Relaxed structures: SiO2

In SiO2, a fraction x of the Si atoms was replaced by Ge. Every composition used one cell of 9 atoms with 3 of these sites, and the atoms and the lattice relaxed.

GeO2 (P6422), unstable to distortion according to a learned potential, relaxed in PBEsol (VASP):
{"group": "P6_422", "cell": {"a": 5.381, "c": 5.897}, "sites": [["Ge", "3c", 0, 0.5, "1/3"], ["O", "6j", 0.1976, 0.3951, 0.5]]}
